Crystal record: HfPdCdZn (Pmmm)

This crystal was built from TiPdCdZn (Pmm2; itself made from AuCd by substitution) by replacing Ti by Hf.

Structure relaxed by PBEsol in the program VASP. Also run on that structure: rSCAN (GPAW). Relaxed separately: the machine-learned potential PET-MAD-S 1.6.

Computing times, on virtual CPUs of a shared server
Method | k-points | One run
PBEsol (VASP) | 13×8×8 | not given
rSCAN (GPAW) | 13×8×8 | 14 min on 8 CPUs
PET-MAD-S 1.6 | n/a | under 1 s on 1 CPU
One run is the wall time to compute the 4-atom cell from scratch, at fixed geometry with those k-points, plus any analysis of its bands, orbitals and charges, which differs between methods.

A machine-learned potential finds that this structure, once disturbed, distorts and gains at least 16 meV per atom. The density of states is a broadened average over interpolated bands, and can be 20% or more from the value at the Fermi level itself. A review of the runs doubts the density of states, as the average over energy may be far from the value at the Fermi level itself, and can even change the other way.

The crystal is orthorhombic (Pmmm). Its primitive cell in fractional coordinates:
a, b, c = 3.29, 4.639, 4.515 Å; α, β, γ = 90°, 90°, 90°
Hf 0 0 0.25
Zn 0.5 0.5 0.25
Pd 0.5 0 0.75
Cd 0 0.5 0.75

At 0 K, PET-MAD-S 1.6 finds it unstable, with imaginary vibration in a supercell of 64 atoms (down to 60i cm⁻¹).

Method | Formation energy (eV/atom) | Volume per atom (Å³) | Bulk modulus (GPa) | Density of states within 0.4 eV of E_F (states/eV per atom)
PBEsol | −0.266 | 17.23 | n/a | 0.59
PET-MAD-S 1.6 | −0.280 | 17.54 | 116 | n/a
rSCAN | n/a | n/a | n/a | 0.54

It has no band gap in PBEsol, and the states at the Fermi level are mainly Hf d and Pd d.